Trigonal MnWPAs from first principles

MnWPAs was modelled from MnVPAs (P3m1; itself made from CrAs by substitution) by replacing V by W.

The geometry is from PBEsol (VASP, 500 eV cutoff) under symmetry constraints. Single-point runs followed with r2SCAN+rVV10 (VASP). Values from the machine-learned potential MACE-MPA-0 follow a separate relaxation.

Computing times, on virtual CPUs of a shared server
Method | k-points | One run
PBEsol (VASP) | 14×14×7 | 2.8 min on 2 CPUs
r2SCAN+rVV10 (VASP) | 14×14×7 | 8.9 min on 2 CPUs
MACE-MPA-0 | n/a | under 1 s on 1 CPU
One run is the wall time to compute the 4-atom cell from scratch, at fixed geometry with those k-points, plus any analysis of its bands, orbitals and charges, which differs between methods.

A machine-learned potential finds that this structure, once disturbed, distorts and gains at least 77 meV per atom. The density of states is a broadened average over interpolated bands, and can be 20% or more from the value at the Fermi level itself. The formation energy's elemental references include antiferromagnetic fcc Mn and orthorhombic P. The Fermi velocity is from interpolated bands, which at times puts it 10 to 20% too low. Bulk MnWPAs was computed with parallel spins. At its relaxed geometry under PBEsol, the lower of two antiparallel starts ends about 30 meV per magnetic atom lower, so the moment, gap and stability given are not the ground state's.

Formation energy (eV/atom): PBEsol gives −0.307, MACE-MPA-0 gives −0.259
Spin moment per atom (μB): PBEsol gives 0.46, r2SCAN+rVV10 gives 0.60
Volume per atom (Å³): PBEsol gives 14.07, MACE-MPA-0 gives 14.21
Bulk modulus (GPa): MACE-MPA-0 gives 171
Density of states at E_F (states/eV per atom): PBEsol gives 0.57, r2SCAN+rVV10 gives 0.43
Mean Fermi velocity (10⁵ m/s): PBEsol gives 3.5, r2SCAN+rVV10 gives 3.7

It has no band gap in PBEsol, and the states at the Fermi level are mainly Mn d and W d.

At 0 K, MACE-MPA-0 finds a vibration that is very soft or unstable.

The crystal is trigonal (P3m1). Its primitive cell in extended XYZ format, in Å:
4
Lattice="3.2268 0 0 -1.6134 2.7945 0 0 0 6.2409" pbc="T T T"
P 0 1.863 1.686
W 0 0 0.101
Mn 0 0 3.007
As 1.613 0.932 4.567